Relaxed structures from a DFT study of C on Te's site in TeO2 (P41212)

They can include metastable forms and reference structures, such as a clean host or a free molecule. Learned potentials proposed many of the starting structures, and made any amorphous part.

A periodic cell (CO32Te15, charge -2), relaxed in r2SCAN:
48
Lattice="-9.6885 0 0 0 -9.6885 0 -4.8443 -4.8443 7.7035" pbc="T T T"
O -8.351 -6.296 0.297
C -8.47 -9.71 0.533
O -3.114 -1.042 0.515
O -3.185 -5.851 0.626
O -8.096 -1.338 0.586
O -4.324 -8.301 1.316
O -4.248 -3.401 1.31
O -8.937 -3.723 1.373
O -8.625 -9.071 1.591
O -6.28 -5.257 1.744
Te -7.231 -6.851 1.751
Te -2.563 -7.093 1.897
Te -2.581 -2.243 1.865
Te -7.435 -2.436 2.067
O -10.794 -5.617 2.308
O -11.049 -10.368 2.436
O -6.205 -10.448 2.515
O -8.369 -6.508 3.247
O -3.716 -11.486 3.323
O -8.656 -11.628 3.38
O -3.519 -6.515 3.424
Te -5.021 -9.816 3.845
Te -9.77 -5.012 3.775
Te -9.949 -9.928 3.892
Te -4.796 -4.743 4.143
O -11.423 -3.762 4.165
O -11.473 -8.543 4.361
O -6.516 -8.481 4.374
O -6.529 -3.612 4.51
O -10.611 -11.019 5.239
O -10.343 -6.148 5.164
O -5.488 -10.895 5.301
O -5.395 -6.087 5.342
Te -12.295 -12.581 5.63
Te -12.046 -7.392 5.724
Te -7.054 -7.29 5.752
Te -7.196 -12.171 5.915
O -13.331 -8.977 6.229
O -8.503 -4.111 6.249
O -8.432 -8.824 6.258
O -11.053 -13.039 7.003
O -13.443 -4.479 7.062
O -10.959 -7.88 7.185
O -6.024 -7.854 7.216
O -6.21 -12.574 7.387
Te -14.471 -9.585 7.626
Te -9.594 -14.383 7.666
Te -9.593 -9.445 7.661

A periodic cell (CO32Te15), relaxed in r2SCAN:
48
Lattice="-9.6885 0 0 0 -9.6885 0 -4.8443 -4.8443 7.7035" pbc="T T T"
Te -4.772 -4.649 0.02
C -8.319 -9.579 0.276
O -7.915 -6.03 0.472
O -3.204 -5.924 0.481
O -8.129 -1.221 0.455
O -3.178 -1.195 0.452
O -8.525 -8.859 1.296
O -4.13 -8.446 1.372
O -9.006 -3.582 1.365
O -4.241 -3.529 1.438
Te -2.597 -7.113 1.815
Te -7.259 -7.009 1.936
Te -2.625 -2.251 1.915
Te -7.482 -2.311 1.99
O -6.198 -10.389 2.43
O -11.074 -10.318 2.391
O -11.01 -5.436 2.401
O -6.176 -5.369 2.489
O -8.61 -6.666 3.193
O -3.773 -6.57 3.223
O -8.669 -11.465 3.314
O -3.741 -11.415 3.339
Te -9.952 -9.803 3.783
Te -5.063 -9.823 3.845
Te -9.866 -5.016 3.825
Te -4.991 -4.996 3.945
O -11.525 -8.586 4.365
O -6.706 -8.583 4.364
O -6.553 -3.683 4.43
O -11.474 -3.777 4.482
O -10.466 -10.952 5.224
O -10.364 -6.218 5.183
O -5.519 -6.239 5.231
O -5.53 -10.923 5.288
Te -12.04 -7.406 5.746
Te -11.914 -12.21 5.809
Te -7.165 -7.418 5.775
Te -7.152 -12.239 5.86
O -8.481 -4.209 6.207
O -13.329 -8.998 6.252
O -8.572 -8.938 6.26
O -13.106 -4.386 6.78
O -10.782 -12.686 7.224
O -6.103 -8.048 7.202
O -10.976 -7.885 7.226
O -6.199 -12.652 7.364
Te -9.53 -14.405 7.663
Te -14.429 -9.564 7.676

A periodic cell (CO32Te15, charge +2), relaxed in r2SCAN:
48
Lattice="-9.6885 0 0 0 -9.6885 0 -4.8443 -4.8443 7.7035" pbc="T T T"
Te -9.521 -4.683 0.054
O -2.893 -6.227 0.39
O -3.19 -1.32 0.509
O -8.09 -6.291 0.558
O -8.816 -10.041 1.118
O -4.075 -8.52 1.483
O -4.02 -3.827 1.489
O -8.933 -3.684 1.551
Te -2.493 -7.19 1.943
Te -2.593 -2.287 2.008
Te -7.295 -7.083 2.056
Te -7.477 -2.25 2.244
O -6.165 -5.515 2.392
O -6.239 -10.337 2.548
O -11.042 -5.525 2.525
O -11.299 -10.268 2.588
O -3.88 -11.562 3.336
O -8.601 -6.695 3.341
O -3.766 -6.608 3.262
O -8.769 -11.432 3.486
Te -4.859 -5.048 3.745
Te -10.004 -9.757 3.814
Te -4.956 -9.816 3.84
Te -9.857 -5.023 3.893
O -6.751 -3.27 3.896
O -6.453 -8.364 4.319
O -11.493 -8.405 4.413
O -11.417 -3.678 4.444
O -5.565 -5.941 5.203
O -10.496 -10.795 5.333
O -5.62 -10.783 5.315
O -10.351 -6.101 5.351
Te -7.12 -12.162 5.678
Te -7.019 -7.367 5.822
Te -11.845 -12.204 5.86
Te -11.902 -7.434 5.958
O -8.254 -9.047 6.27
O -5.415 -12.887 6.431
O -13.093 -9.087 6.431
O -8.104 -4.182 6.358
O -12.974 -4.521 6.761
O -10.606 -12.689 7.171
O -5.807 -7.895 7.172
O -10.662 -7.997 7.26
O -5.409 -13.789 7.571
Te -9.419 -9.591 7.644
Te -9.389 -14.388 7.673
C -13.802 -14.326 7.686

A periodic cell (CO32Te15, charge -1, atomic moments summing to 0.7 μB), relaxed in r2SCAN:
48
Lattice="-9.6885 0 0 0 -9.6885 0 -4.8443 -4.8443 7.7035" pbc="T T T"
Te -4.77 -4.652 0.002
C -8.301 -9.664 0.315
O -8.163 -6.192 0.308
O -8.134 -1.322 0.472
O -3.194 -1.143 0.457
O -3.202 -5.922 0.561
O -8.599 -8.966 1.3
O -4.17 -8.415 1.426
O -8.963 -3.68 1.365
O -4.235 -3.482 1.374
Te -7.224 -6.859 1.835
Te -2.571 -7.082 1.912
Te -2.639 -2.253 1.879
O -6.265 -5.266 2.014
Te -7.476 -2.384 2.001
O -11.079 -10.319 2.376
O -10.952 -5.462 2.405
O -6.227 -10.403 2.451
O -8.528 -6.555 3.197
O -8.691 -11.537 3.307
O -3.747 -11.434 3.316
O -3.643 -6.563 3.371
Te -9.948 -9.853 3.773
Te -5.065 -9.801 3.826
Te -9.799 -5.026 3.83
Te -4.898 -4.825 4.136
O -11.499 -8.593 4.366
O -6.629 -8.524 4.374
O -6.587 -3.655 4.416
O -11.46 -3.843 4.513
O -10.521 -10.995 5.182
O -10.306 -6.25 5.172
O -5.531 -10.911 5.264
O -5.492 -6.146 5.341
Te -12.025 -7.399 5.729
Te -11.968 -12.28 5.811
Te -7.146 -7.367 5.777
Te -7.152 -12.201 5.874
O -13.365 -8.974 6.221
O -8.489 -4.155 6.247
O -8.508 -8.913 6.265
O -12.959 -4.475 6.82
O -10.777 -12.626 7.23
O -6.101 -7.953 7.231
O -10.974 -7.91 7.212
O -6.12 -12.664 7.291
Te -14.463 -9.582 7.634
Te -9.554 -14.349 7.696

A periodic cell (CO32Te15, charge +1, atomic moments summing to 0.8 μB), relaxed in r2SCAN:
48
Lattice="-9.6885 0 0 0 -9.6885 0 -4.8443 -4.8443 7.7035" pbc="T T T"
Te -4.78 -4.639 0.011
C -8.32 -9.586 0.273
O -3.179 -1.181 0.443
O -7.914 -6.027 0.466
O -3.185 -5.946 0.466
O -8.148 -1.227 0.47
O -8.548 -8.853 1.275
O -4.092 -8.449 1.399
O -9.008 -3.581 1.396
O -4.229 -3.543 1.441
Te -2.588 -7.074 1.835
Te -7.284 -7.022 1.928
Te -2.63 -2.236 1.919
Te -7.482 -2.306 1.996
O -6.195 -10.361 2.399
O -11.058 -10.321 2.395
O -11.036 -5.464 2.415
O -6.179 -5.386 2.495
O -8.637 -6.672 3.181
O -3.759 -11.406 3.342
O -3.741 -6.564 3.252
O -8.613 -11.468 3.382
Te -9.95 -9.796 3.795
Te -5.078 -9.815 3.824
Te -9.865 -5.028 3.833
Te -4.978 -5.03 3.926
O -11.519 -8.554 4.344
O -6.703 -8.579 4.351
O -6.527 -3.651 4.402
O -11.462 -3.775 4.477
O -10.467 -10.939 5.24
O -10.344 -6.203 5.214
O -5.531 -6.223 5.235
O -5.592 -10.922 5.281
Te -7.073 -12.269 5.843
Te -11.9 -12.219 5.815
Te -12.033 -7.402 5.755
Te -7.17 -7.439 5.782
O -13.323 -9.003 6.246
O -8.453 -4.122 6.216
O -8.552 -8.978 6.253
O -13.075 -4.408 6.77
O -10.762 -12.687 7.237
O -6.095 -8.041 7.206
O -10.957 -7.884 7.226
O -6.082 -12.704 7.333
Te -9.51 -14.375 7.673
Te -14.417 -9.547 7.684

A periodic cell (CO32Te15, charge +2), relaxed in r2SCAN:
48
Lattice="-9.6885 0 0 0 -9.6885 0 -4.8443 -4.8443 7.7035" pbc="T T T"
Te -4.72 -4.835 0.021
Te -9.606 -4.632 0.04
O -8.376 -6.326 0.513
O -3.054 -5.981 0.546
C -9.075 -9.616 0.62
O -3.185 -1.244 0.576
O -8.399 -1.039 0.575
O -4.206 -8.331 1.485
O -8.981 -3.659 1.526
O -9.025 -8.873 1.679
O -4.361 -3.94 1.821
Te -7.531 -7.223 1.924
Te -2.639 -7.066 2.004
O -6.306 -5.595 2.044
Te -7.48 -2.201 2.056
Te -2.46 -2.124 2.064
O -11.038 -10.277 2.542
O -11.03 -5.51 2.55
O -6.27 -10.291 2.572
O -8.685 -11.423 3.414
O -3.699 -11.31 3.366
O -8.633 -6.719 3.366
O -3.872 -6.347 3.35
Te -5.148 -4.909 3.352
O -6.532 -3.419 3.669
Te -9.793 -9.763 3.87
Te -9.794 -5.023 3.887
Te -5.081 -9.823 3.961
O -11.264 -3.466 4.259
O -11.457 -8.407 4.382
O -6.584 -8.438 4.512
O -4.309 -3.843 4.729
O -6.093 -5.539 4.901
O -5.607 -11.043 5.331
O -10.437 -10.786 5.378
O -10.404 -6.011 5.373
Te -6.072 -13.086 5.649
Te -11.873 -12.106 5.677
Te -11.923 -7.431 5.911
Te -7.186 -7.36 5.934
O -13.159 -9.081 6.41
O -8.292 -4.032 6.39
O -8.306 -8.933 6.554
O -11.008 -12.885 7.137
O -5.829 -7.73 7.173
O -4.914 -14.143 7.31
O -10.735 -7.998 7.275
Te -9.458 -14.31 7.694

A periodic cell (CO32Te15, charge +2), relaxed in HSE06:
48
Lattice="-9.6885 0 0 0 -9.6885 0 -4.8443 -4.8443 7.7035" pbc="T T T"
Te -9.505 -4.664 0.066
O -2.902 -6.214 0.416
O -3.2 -1.315 0.516
O -8.082 -6.262 0.583
O -8.836 -10.061 1.061
O -4.043 -8.517 1.466
O -4.009 -3.817 1.485
O -8.938 -3.69 1.566
Te -2.486 -7.184 1.942
Te -2.608 -2.271 2.013
Te -7.305 -7.068 2.059
Te -7.503 -2.227 2.257
O -6.144 -5.545 2.403
O -11.041 -5.539 2.536
O -11.311 -10.259 2.598
O -6.259 -10.338 2.569
O -3.89 -11.55 3.328
O -8.597 -6.686 3.341
O -3.75 -6.614 3.265
O -8.798 -11.405 3.484
Te -4.847 -5.088 3.745
Te -10.025 -9.753 3.817
Te -4.977 -9.831 3.85
Te -9.865 -5.033 3.894
O -6.781 -3.244 3.891
O -6.446 -8.38 4.34
O -11.486 -8.403 4.433
O -11.395 -3.665 4.442
O -5.559 -5.969 5.182
O -10.523 -10.791 5.326
O -5.615 -10.804 5.313
O -10.356 -6.096 5.348
Te -7.101 -12.177 5.679
Te -7.002 -7.386 5.829
Te -11.825 -12.213 5.862
Te -11.889 -7.43 5.968
O -8.241 -9.031 6.291
O -8.109 -4.181 6.345
O -5.408 -12.923 6.397
O -13.087 -9.061 6.452
O -12.996 -4.527 6.747
O -10.588 -12.688 7.161
O -5.808 -7.909 7.18
O -10.651 -8.001 7.253
O -5.407 -13.796 7.524
Te -9.404 -9.57 7.65
Te -9.373 -14.376 7.669
C -13.824 -14.341 7.653

A periodic cell (CO32Te15, charge +1, net moment 1 μB), relaxed in HSE06:
48
Lattice="-9.6885 0 0 0 -9.6885 0 -4.8443 -4.8443 7.7035" pbc="T T T"
Te -4.748 -4.634 0.001
C -8.338 -9.586 0.278
O -7.933 -6.006 0.481
O -3.194 -5.973 0.468
O -8.167 -1.23 0.476
O -3.19 -1.167 0.458
O -8.557 -8.866 1.278
O -4.12 -8.453 1.409
O -9.014 -3.567 1.399
O -4.201 -3.55 1.421
Te -2.581 -7.076 1.842
Te -7.303 -6.999 1.925
Te -2.641 -2.221 1.92
Te -7.509 -2.291 1.998
O -6.198 -10.364 2.39
O -11.061 -10.341 2.437
O -11.047 -5.462 2.426
O -6.161 -5.419 2.482
O -8.638 -6.649 3.179
O -3.776 -11.394 3.323
O -3.743 -6.589 3.255
O -8.608 -11.457 3.394
Te -9.956 -9.807 3.816
Te -5.104 -9.822 3.809
Te -9.888 -5.031 3.828
Te -4.952 -5.072 3.897
O -6.685 -8.561 4.339
O -11.499 -8.557 4.364
O -6.535 -3.679 4.381
O -11.456 -3.764 4.484
O -10.355 -6.192 5.211
O -5.531 -6.223 5.213
O -10.482 -10.941 5.252
O -5.659 -10.915 5.256
Te -7.018 -12.334 5.839
Te -11.892 -12.227 5.825
Te -12.008 -7.414 5.763
Te -7.148 -7.441 5.772
O -8.439 -4.072 6.235
O -13.323 -8.981 6.26
O -8.528 -8.955 6.257
O -13.09 -4.402 6.784
O -10.761 -12.683 7.237
O -6.085 -8.044 7.19
O -10.941 -7.914 7.215
O -6.038 -12.709 7.305
Te -9.512 -14.352 7.682
Te -14.407 -9.519 7.686

A periodic cell (CO32Te15), relaxed in HSE06:
48
Lattice="-9.6885 0 0 0 -9.6885 0 -4.8443 -4.8443 7.7035" pbc="T T T"
Te -4.757 -4.628 0.016
C -8.32 -9.571 0.278
O -7.928 -6.024 0.475
O -3.22 -5.922 0.481
O -8.143 -1.222 0.458
O -3.189 -1.197 0.46
O -8.52 -8.864 1.291
O -4.117 -8.448 1.36
O -8.995 -3.579 1.362
O -4.228 -3.526 1.43
Te -2.609 -7.096 1.813
Te -7.277 -6.985 1.931
Te -2.633 -2.243 1.916
Te -7.5 -2.289 1.989
O -6.197 -10.401 2.44
O -11.075 -10.332 2.417
O -11.008 -5.449 2.401
O -6.178 -5.381 2.491
O -8.61 -6.653 3.187
O -3.774 -6.567 3.212
O -8.673 -11.456 3.313
O -3.737 -11.407 3.333
Te -9.957 -9.814 3.797
Te -5.075 -9.841 3.85
Te -9.887 -5.033 3.824
Te -4.998 -5.005 3.938
O -11.514 -8.585 4.372
O -6.687 -8.578 4.363
O -6.537 -3.693 4.439
O -11.461 -3.776 4.489
O -10.484 -10.955 5.226
O -10.376 -6.217 5.181
O -5.53 -6.239 5.214
O -5.538 -10.924 5.286
Te -12.029 -7.414 5.746
Te -11.899 -12.232 5.82
Te -7.147 -7.433 5.773
Te -7.14 -12.252 5.854
O -8.48 -4.2 6.218
O -13.327 -8.985 6.255
O -8.564 -8.926 6.268
O -13.114 -4.377 6.787
O -10.773 -12.695 7.226
O -6.099 -8.06 7.194
O -10.976 -7.897 7.215
O -6.207 -12.653 7.348
Te -9.524 -14.404 7.663
Te -14.413 -9.546 7.673

A periodic cell (CO32Te15, charge -1, net moment 1 μB), relaxed in HSE06:
48
Lattice="-9.6885 0 0 0 -9.6885 0 -4.8443 -4.8443 7.7035" pbc="T T T"
Te -4.751 -4.633 0.002
C -8.297 -9.659 0.317
O -8.175 -6.183 0.309
O -8.142 -1.326 0.474
O -3.203 -1.142 0.464
O -3.214 -5.92 0.565
O -8.59 -8.976 1.298
O -4.157 -8.414 1.419
O -8.95 -3.68 1.358
O -4.221 -3.48 1.373
Te -7.247 -6.836 1.826
Te -2.586 -7.062 1.916
Te -2.646 -2.24 1.881
O -6.269 -5.272 2.019
Te -7.487 -2.37 1.995
O -11.078 -10.331 2.397
O -10.953 -5.47 2.4
O -6.224 -10.416 2.456
O -8.533 -6.537 3.189
O -8.689 -11.533 3.303
O -3.746 -11.425 3.31
O -3.644 -6.556 3.365
Te -9.951 -9.867 3.782
Te -5.082 -9.82 3.828
Te -9.826 -5.043 3.826
Te -4.922 -4.844 4.129
O -11.483 -8.595 4.368
O -6.615 -8.522 4.376
O -6.567 -3.658 4.434
O -11.46 -3.84 4.514
O -10.535 -10.996 5.183
O -10.317 -6.246 5.169
O -5.541 -10.908 5.265
O -5.514 -6.151 5.321
Te -12.008 -7.408 5.723
Te -11.947 -12.301 5.819
Te -7.136 -7.384 5.778
Te -7.139 -12.21 5.88
O -13.359 -8.958 6.224
O -8.504 -8.909 6.271
O -8.487 -4.142 6.256
O -12.961 -4.468 6.828
O -10.768 -12.628 7.232
O -6.1 -7.966 7.221
O -10.972 -7.925 7.196
O -6.124 -12.662 7.286
Te -14.444 -9.567 7.63
Te -9.544 -14.34 7.698

A periodic cell (CO32Te15, charge -2), relaxed in HSE06:
48
Lattice="-9.6885 0 0 0 -9.6885 0 -4.8443 -4.8443 7.7035" pbc="T T T"
Te -4.72 -9.522 0.025
C -8.298 -9.605 0.388
O -8.303 -6.243 0.43
O -8.111 -1.275 0.467
O -3.198 -1.139 0.463
O -3.297 -5.979 0.621
O -4.199 -3.469 1.291
O -8.534 -8.969 1.407
O -4.138 -8.462 1.442
O -8.98 -3.65 1.395
O -6.385 -4.865 1.506
Te -2.56 -7.122 1.879
Te -7.099 -6.545 1.909
Te -2.662 -2.276 1.869
Te -7.483 -2.369 1.968
O -11.065 -10.343 2.368
O -10.976 -5.462 2.401
O -6.196 -10.395 2.466
O -8.431 -6.277 3.232
O -8.663 -11.526 3.293
O -3.75 -11.446 3.291
O -3.577 -6.73 3.404
Te -9.957 -9.915 3.775
Te -5.056 -9.841 3.848
Te -9.883 -4.967 3.835
Te -5.145 -5.218 4.015
O -11.498 -8.67 4.414
O -6.511 -8.476 4.41
O -6.68 -3.778 4.418
O -11.585 -3.931 4.628
O -10.542 -11.107 5.11
O -10.331 -6.297 5.076
O -5.57 -10.971 5.241
O -5.33 -6.218 5.632
Te -12.01 -7.392 5.674
Te -7.166 -12.282 5.822
Te -7.047 -7.345 5.821
Te -12.001 -12.324 5.888
O -8.455 -8.836 6.212
O -8.56 -4.189 6.25
O -13.353 -8.968 6.296
O -13.002 -4.368 6.903
O -10.922 -7.85 7.146
O -6.185 -12.725 7.263
O -10.772 -12.618 7.268
O -6.158 -8.003 7.333
Te -9.631 -9.419 7.601
Te -14.45 -9.593 7.68

A periodic cell (CO32Te15, charge +2), relaxed in HSE06:
48
Lattice="-9.6885 0 0 0 -9.6885 0 -4.8443 -4.8443 7.7035" pbc="T T T"
Te -4.717 -4.828 0.032
Te -9.597 -4.628 0.047
O -8.377 -6.314 0.525
C -9.06 -9.608 0.614
O -3.064 -5.97 0.556
O -3.179 -1.222 0.576
O -8.38 -1.03 0.587
O -4.191 -8.325 1.47
O -8.977 -3.66 1.522
O -9.012 -8.875 1.669
O -4.378 -3.954 1.812
Te -7.545 -7.212 1.924
Te -2.657 -7.053 2.001
Te -7.498 -2.181 2.044
O -6.3 -5.615 2.055
Te -2.47 -2.089 2.062
O -11.035 -10.275 2.546
O -6.276 -10.301 2.577
O -11.036 -5.521 2.56
O -3.884 -6.335 3.332
Te -5.156 -4.906 3.348
O -8.693 -11.406 3.396
O -3.698 -11.279 3.355
O -8.636 -6.716 3.36
O -6.536 -3.432 3.666
Te -9.8 -9.766 3.869
Te -9.812 -5.043 3.892
Te -5.104 -9.846 3.966
O -11.246 -3.472 4.272
O -11.436 -8.428 4.405
O -6.59 -8.465 4.544
O -4.313 -3.83 4.703
O -6.086 -5.519 4.9
O -5.616 -11.068 5.316
O -10.425 -10.79 5.37
O -10.42 -6.025 5.369
Te -6.059 -13.103 5.611
Te -11.842 -12.109 5.673
Te -11.914 -7.452 5.917
Te -7.181 -7.392 5.954
O -13.17 -9.072 6.418
O -8.312 -4.027 6.381
O -8.316 -8.914 6.577
O -10.994 -12.872 7.137
O -5.832 -7.745 7.186
O -4.874 -14.143 7.308
O -10.742 -8.018 7.281
Te -9.454 -14.292 7.688

A periodic cell (CO32Te15, charge +2), relaxed in DD-RSH-CAM:
48
Lattice="-9.6885 0 0 0 -9.6885 0 -4.8443 -4.8443 7.7035" pbc="T T T"
Te -9.472 -4.646 0.083
O -2.916 -6.164 0.471
O -3.199 -1.285 0.525
O -8.047 -6.207 0.613
O -8.897 -10.037 1.018
O -4.012 -8.481 1.421
O -4.01 -3.782 1.471
O -8.942 -3.694 1.583
Te -2.493 -7.167 1.944
Te -2.646 -2.248 2.008
Te -7.313 -7.029 2.072
Te -7.537 -2.212 2.265
O -6.126 -5.564 2.453
O -6.316 -10.348 2.615
O -1.67 -10.268 2.627
O -11.056 -5.562 2.575
O -3.939 -11.523 3.279
O -8.593 -6.642 3.331
O -3.748 -6.625 3.26
O -8.847 -11.378 3.427
Te -10.063 -9.764 3.808
Te -5.011 -9.847 3.849
Te -4.837 -5.14 3.777
Te -9.886 -5.042 3.904
O -6.83 -3.207 3.885
O -6.45 -8.43 4.389
O -11.486 -8.425 4.462
O -11.385 -3.678 4.462
O -5.538 -6.039 5.182
O -10.531 -10.807 5.296
O -5.603 -10.842 5.29
O -10.369 -6.112 5.325
Te -7.07 -12.19 5.666
Te -11.789 -12.222 5.857
Te -6.981 -7.431 5.856
Te -11.854 -7.446 5.977
O -5.417 -12.994 6.314
O -8.186 -9.035 6.348
O -8.091 -4.159 6.347
O -13.049 -9.031 6.513
O -13.014 -4.505 6.738
O -10.553 -12.7 7.124
O -10.589 -8.016 7.205
O -5.777 -7.929 7.18
O -5.416 -13.802 7.454
C -13.844 -14.327 7.623
Te -9.337 -14.35 7.656
Te -9.37 -9.559 7.667

A periodic cell (CO32Te15, charge +1, net moment 1 μB), relaxed in DD-RSH-CAM:
48
Lattice="-9.6885 0 0 0 -9.6885 0 -4.8443 -4.8443 7.7035" pbc="T T T"
Te -4.609 -9.49 0.015
Te -4.713 -4.639 0.008
C -8.28 -9.57 0.271
O -7.946 -5.999 0.512
O -3.176 -5.964 0.521
O -8.118 -1.203 0.47
O -3.21 -1.17 0.532
O -8.529 -8.857 1.252
O -4.125 -8.423 1.443
O -4.185 -3.551 1.403
O -9.001 -3.546 1.363
Te -7.305 -6.963 1.941
Te -2.648 -7.036 1.935
Te -2.668 -2.236 1.946
Te -7.509 -2.272 1.967
O -11.12 -10.352 2.458
O -6.21 -10.405 2.459
O -11.062 -5.473 2.487
O -6.188 -5.41 2.483
O -8.64 -6.635 3.171
O -8.649 -11.43 3.298
O -3.795 -11.434 3.33
O -3.807 -6.502 3.277
Te -9.992 -9.818 3.787
Te -9.887 -5.059 3.846
Te -5.104 -9.891 3.852
Te -5.066 -4.999 3.922
O -6.691 -3.648 4.3
O -11.489 -8.573 4.383
O -6.648 -8.597 4.391
O -11.401 -3.785 4.525
O -10.474 -10.955 5.199
O -10.355 -6.228 5.195
O -5.625 -6.181 5.191
O -5.634 -11.002 5.252
Te -7.254 -12.201 5.641
Te -11.835 -12.243 5.828
Te -7.137 -7.477 5.781
Te -11.971 -7.436 5.772
O -13.284 -8.976 6.292
O -8.479 -8.981 6.299
O -8.276 -4.128 6.382
O -13.011 -4.388 6.793
O -6.088 -12.774 7.058
O -10.668 -12.666 7.188
O -10.892 -7.953 7.179
O -6.037 -8.046 7.16
Te -14.386 -9.495 7.68

A periodic cell (CO32Te15), relaxed in DD-RSH-CAM:
48
Lattice="-9.6885 0 0 0 -9.6885 0 -4.8443 -4.8443 7.7035" pbc="T T T"
Te -4.731 -4.619 0.013
C -8.3 -9.561 0.287
O -7.92 -5.986 0.513
O -3.224 -5.894 0.514
O -8.127 -1.201 0.48
O -3.207 -1.162 0.494
O -8.499 -8.854 1.284
O -4.11 -8.409 1.335
O -8.995 -3.551 1.326
O -4.226 -3.504 1.396
Te -2.632 -7.068 1.822
Te -7.275 -6.945 1.946
Te -2.675 -2.223 1.919
Te -7.532 -2.268 1.979
O -11.125 -10.349 2.445
O -11.03 -5.459 2.438
O -6.247 -10.412 2.468
O -6.189 -5.381 2.528
O -8.611 -6.624 3.172
O -3.793 -6.549 3.189
O -8.716 -11.445 3.27
O -3.794 -11.408 3.3
Te -5.115 -9.864 3.843
Te -9.992 -9.839 3.78
Te -9.901 -5.051 3.828
Te -5.023 -5.021 3.961
O -11.501 -8.61 4.389
O -6.685 -8.602 4.382
O -11.433 -3.795 4.516
O -6.508 -3.742 4.497
O -10.389 -6.244 5.148
O -10.497 -10.976 5.189
O -5.547 -6.28 5.182
O -5.569 -10.946 5.255
Te -11.999 -7.442 5.738
Te -11.866 -12.245 5.813
Te -7.127 -7.462 5.769
Te -7.132 -12.276 5.852
O -8.459 -4.196 6.241
O -13.299 -8.982 6.277
O -8.526 -8.932 6.294
O -13.064 -4.386 6.811
O -10.737 -12.687 7.191
O -6.061 -8.074 7.153
O -10.937 -7.918 7.172
O -6.207 -12.631 7.338
Te -9.501 -14.368 7.67
Te -14.391 -9.528 7.667

A periodic cell (CO32Te15, charge -1, net moment 1 μB), relaxed in DD-RSH-CAM:
48
Lattice="-9.6885 0 0 0 -9.6885 0 -4.8443 -4.8443 7.7035" pbc="T T T"
Te -4.664 -9.454 0
Te -4.726 -4.625 0.01
C -8.268 -9.677 0.323
O -8.16 -6.124 0.354
O -8.106 -1.328 0.481
O -3.213 -1.106 0.496
O -3.22 -5.881 0.602
O -8.577 -9.008 1.289
O -8.957 -3.651 1.33
O -4.227 -3.445 1.337
O -4.138 -8.373 1.398
Te -2.592 -7.03 1.922
Te -7.267 -6.8 1.857
Te -2.69 -2.215 1.884
Te -7.529 -2.364 1.995
O -6.304 -5.275 2.139
O -11.128 -10.344 2.423
O -10.971 -5.461 2.417
O -6.276 -10.442 2.484
O -8.584 -6.54 3.164
O -8.743 -11.529 3.261
O -3.797 -11.421 3.284
O -3.629 -6.538 3.357
Te -9.985 -9.884 3.766
Te -5.133 -9.84 3.819
Te -9.841 -5.065 3.821
Te -4.919 -4.823 4.161
O -11.465 -8.617 4.381
O -6.65 -8.582 4.389
O -11.434 -3.852 4.536
O -6.526 -3.681 4.493
O -10.552 -11.013 5.149
O -10.339 -6.271 5.129
O -5.562 -10.925 5.244
O -5.588 -6.21 5.183
Te -11.982 -7.436 5.715
Te -11.902 -12.312 5.819
Te -7.13 -7.419 5.76
Te -7.123 -12.219 5.884
O -13.328 -8.965 6.242
O -8.474 -8.935 6.307
O -8.441 -4.13 6.287
O -12.885 -4.487 6.851
O -10.716 -12.619 7.197
O -6.054 -7.961 7.158
O -10.935 -7.947 7.151
O -6.12 -12.607 7.299
Te -14.417 -9.548 7.621

A periodic cell (CO32Te15, charge -2), relaxed in DD-RSH-CAM:
48
Lattice="-9.6885 0 0 0 -9.6885 0 -4.8443 -4.8443 7.7035" pbc="T T T"
Te -4.695 -9.5 0.022
C -8.295 -9.6 0.406
O -8.268 -6.185 0.434
O -8.076 -1.256 0.474
O -3.195 -1.105 0.487
O -3.336 -5.926 0.677
O -4.212 -3.416 1.245
O -8.55 -8.989 1.42
O -4.131 -8.427 1.41
O -8.946 -3.629 1.357
O -6.339 -4.862 1.515
Te -2.584 -7.097 1.875
Te -7.094 -6.498 1.912
Te -2.697 -2.259 1.861
Te -7.498 -2.339 1.96
O -11.104 -10.363 2.392
O -10.981 -5.472 2.412
O -6.241 -10.395 2.5
O -8.702 -11.519 3.244
O -8.427 -6.217 3.197
O -3.792 -11.434 3.251
O -3.587 -6.728 3.392
Te -9.991 -9.948 3.772
Te -9.905 -4.991 3.834
Te -5.091 -9.864 3.853
Te -5.133 -5.236 4.027
O -11.491 -8.709 4.437
O -6.505 -8.518 4.454
O -6.641 -3.822 4.485
O -11.581 -3.98 4.661
O -10.336 -6.34 5.027
O -10.576 -11.159 5.061
O -5.586 -11.005 5.214
O -5.315 -6.264 5.596
Te -11.994 -7.425 5.667
Te -7.165 -12.301 5.811
Te -7.024 -7.373 5.834
Te -11.981 -12.363 5.885
O -13.335 -8.955 6.301
O -8.427 -8.809 6.264
O -8.536 -4.177 6.271
O -13.012 -14.038 6.938
O -10.914 -7.87 7.116
O -10.749 -12.65 7.232
O -6.233 -12.664 7.288
O -6.121 -8.006 7.317
Te -9.622 -9.401 7.605
Te -14.41 -9.575 7.68
